Relaxed structures: AgGaP2Se6

In AgGaP2Se6, one Ga atom in 4 was replaced by Ge, Cd or Sn. All runs used one cell of 40 atoms, in which the atoms and the lattice relaxed.

AgGaP2Se6 (P-31c), relaxed in r2SCAN+D3(BJ) (VASP):
{"group": "P-31c", "cell": {"a": 6.365, "c": 13.365}, "sites": [["Ag", "2c", "1/3", "2/3", 0.25], ["Ga", "2a", 0, 0, 0.25], ["P", "4f", "1/3", "2/3", 0.6665], ["Se", "12i", 0.0176, 0.3204, 0.6219]]}

AgGaP2Se6 (P-31c), relaxed in HSE06+D3(BJ) (VASP):
{"group": "P-31c", "cell": {"a": 6.292, "c": 12.963}, "sites": [["Ag", "2d", "1/3", "2/3", 0.75], ["Ga", "2a", 0, 0, 0.25], ["P", "4f", "1/3", "2/3", 0.1649], ["Se", "12i", 0.0167, 0.319, 0.1184]]}

Ge substituting for Ga in AgGaP2Se6 (P-31c), 1 in 4, relaxed in r2SCAN+D3(BJ) (VASP):
{"group": "P312", "cell": {"a": 6.379, "c": 26.644}, "sites": [["Ag", "1c", "1/3", "2/3", 0], ["Ag", "1d", "1/3", "2/3", 0.5], ["Ag", "2i", "2/3", "1/3", 0.2493], ["Ga", "1b", 0, 0, 0.5], ["Ga", "2g", 0, 0, 0.2501], ["Ge", "1a", 0, 0, 0], ["P", "2h", "1/3", "2/3", 0.2078], ["P", "2h", "1/3", "2/3", 0.2915], ["P", "2i", "2/3", "1/3", 0.042], ["P", "2i", "2/3", "1/3", 0.4581], ["Se", "6l", 0.0177, 0.3215, 0.6861], ["Se", "6l", 0.0183, 0.3203, 0.1855], ["Se", "6l", 0.3209, 0.0181, 0.4358], ["Se", "6l", 0.3306, 0.0135, 0.9345]]}

Ge substituting for Ga in AgGaP2Se6 (P-31c), 1 in 4, relaxed in rev-vdW-DF2 (VASP):
{"group": "P312", "cell": {"a": 6.419, "c": 26.453}, "sites": [["Ag", "1c", "1/3", "2/3", 0], ["Ag", "1d", "1/3", "2/3", 0.5], ["Ag", "2i", "2/3", "1/3", 0.2488], ["Ga", "1b", 0, 0, 0.5], ["Ga", "2g", 0, 0, 0.2498], ["Ge", "1a", 0, 0, 0], ["P", "2h", "1/3", "2/3", 0.2066], ["P", "2h", "1/3", "2/3", 0.292], ["P", "2i", "2/3", "1/3", 0.0428], ["P", "2i", "2/3", "1/3", 0.4573], ["Se", "6l", 0.0134, 0.3195, 0.6851], ["Se", "6l", 0.0142, 0.3178, 0.1839], ["Se", "6l", 0.3185, 0.014, 0.4345], ["Se", "6l", 0.3298, 0.0089, 0.9329]]}

Ge substituting for Ga in AgGaP2Se6 (P-31c), 1 in 4, relaxed in HSE06+D3(BJ) (VASP):
{"group": "P312", "cell": {"a": 6.305, "c": 25.85}, "sites": [["Ag", "1c", "1/3", "2/3", 0], ["Ag", "1d", "1/3", "2/3", 0.5], ["Ag", "2i", "2/3", "1/3", 0.2492], ["Ga", "1b", 0, 0, 0.5], ["Ga", "2g", 0, 0, 0.2499], ["Ge", "1a", 0, 0, 0], ["P", "2h", "1/3", "2/3", 0.2069], ["P", "2h", "1/3", "2/3", 0.2923], ["P", "2i", "2/3", "1/3", 0.0428], ["P", "2i", "2/3", "1/3", 0.4573], ["Se", "6l", 0.0167, 0.32, 0.6845], ["Se", "6l", 0.0173, 0.3189, 0.1837], ["Se", "6l", 0.3194, 0.0171, 0.4341], ["Se", "6l", 0.3272, 0.0134, 0.9328]]}

Cd substituting for Ga in AgGaP2Se6 (P-31c), 1 in 4, spin-polarized, relaxed in r2SCAN+D3(BJ) (VASP):
{"group": "P312", "cell": {"a": 6.383, "c": 26.724}, "sites": [["Ag", "1c", "1/3", "2/3", 0], ["Ag", "1d", "1/3", "2/3", 0.5], ["Ag", "2i", "2/3", "1/3", 0.2495], ["Cd", "1a", 0, 0, 0], ["Ga", "1b", 0, 0, 0.5], ["Ga", "2g", 0, 0, 0.2505], ["P", "2h", "1/3", "2/3", 0.2084], ["P", "2h", "1/3", "2/3", 0.2919], ["P", "2i", "2/3", "1/3", 0.0424], ["P", "2i", "2/3", "1/3", 0.4583], ["Se", "6l", 0.0177, 0.3217, 0.6858], ["Se", "6l", 0.0185, 0.3197, 0.1863], ["Se", "6l", 0.321, 0.0183, 0.4361], ["Se", "6l", 0.3424, 0.0061, 0.9333]]}

Cd substituting for Ga in AgGaP2Se6 (P-31c), 1 in 4, spin-polarized, relaxed in rev-vdW-DF2 (VASP):
{"group": "P312", "cell": {"a": 6.42, "c": 26.555}, "sites": [["Ag", "1c", "1/3", "2/3", 0], ["Ag", "1d", "1/3", "2/3", 0.5], ["Ag", "2i", "2/3", "1/3", 0.2486], ["Cd", "1a", 0, 0, 0], ["Ga", "1b", 0, 0, 0.5], ["Ga", "2g", 0, 0, 0.2507], ["P", "2h", "1/3", "2/3", 0.2073], ["P", "2h", "1/3", "2/3", 0.2924], ["P", "2i", "2/3", "1/3", 0.0432], ["P", "2i", "2/3", "1/3", 0.4575], ["Se", "6l", 0.0129, 0.3202, 0.6847], ["Se", "6l", 0.0147, 0.3161, 0.1849], ["Se", "6l", 0.3184, 0.0142, 0.4348], ["Se", "6l", 0.3396, 0.0023, 0.932]]}

Sn substituting for Ga in AgGaP2Se6 (P-31c), 1 in 4, relaxed in r2SCAN+D3(BJ) (VASP):
{"group": "P312", "cell": {"a": 6.409, "c": 26.644}, "sites": [["Ag", "1c", "1/3", "2/3", 0], ["Ag", "1d", "1/3", "2/3", 0.5], ["Ag", "2i", "2/3", "1/3", 0.2497], ["Ga", "1b", 0, 0, 0.5], ["Ga", "2g", 0, 0, 0.2506], ["P", "2h", "1/3", "2/3", 0.2083], ["P", "2h", "1/3", "2/3", 0.292], ["P", "2i", "2/3", "1/3", 0.0427], ["P", "2i", "2/3", "1/3", 0.4582], ["Se", "6l", 0.0186, 0.3227, 0.6858], ["Se", "6l", 0.0197, 0.3209, 0.1862], ["Se", "6l", 0.3218, 0.0193, 0.436], ["Se", "6l", 0.3452, 0.0088, 0.932], ["Sn", "1a", 0, 0, 0]]}

Sn substituting for Ga in AgGaP2Se6 (P-31c), 1 in 4, relaxed in rev-vdW-DF2 (VASP):
{"group": "P312", "cell": {"a": 6.45, "c": 26.439}, "sites": [["Ag", "1c", "1/3", "2/3", 0], ["Ag", "1d", "1/3", "2/3", 0.5], ["Ag", "2i", "2/3", "1/3", 0.2488], ["Ga", "1b", 0, 0, 0.5], ["Ga", "2g", 0, 0, 0.251], ["P", "2h", "1/3", "2/3", 0.2071], ["P", "2h", "1/3", "2/3", 0.2925], ["P", "2i", "2/3", "1/3", 0.0436], ["P", "2i", "2/3", "1/3", 0.4573], ["Se", "6l", 0.0138, 0.3215, 0.6846], ["Se", "6l", 0.0161, 0.3175, 0.1846], ["Se", "6l", 0.3194, 0.0151, 0.4347], ["Se", "6l", 0.3445, 0.0043, 0.9304], ["Sn", "1a", 0, 0, 0]]}

Sn substituting for Ga in AgGaP2Se6 (P-31c), 1 in 4, relaxed in HSE06+D3(BJ) (VASP):
{"group": "P312", "cell": {"a": 6.334, "c": 25.826}, "sites": [["Ag", "1c", "1/3", "2/3", 0], ["Ag", "1d", "1/3", "2/3", 0.5], ["Ag", "2i", "2/3", "1/3", 0.2488], ["Ga", "1b", 0, 0, 0.5], ["Ga", "2g", 0, 0, 0.2511], ["P", "2h", "1/3", "2/3", 0.2073], ["P", "2h", "1/3", "2/3", 0.2928], ["P", "2i", "2/3", "1/3", 0.0435], ["P", "2i", "2/3", "1/3", 0.4573], ["Se", "6l", 0.0168, 0.322, 0.684], ["Se", "6l", 0.0192, 0.3184, 0.1844], ["Se", "6l", 0.3201, 0.0182, 0.4343], ["Se", "6l", 0.3426, 0.0083, 0.9301], ["Sn", "1a", 0, 0, 0]]}
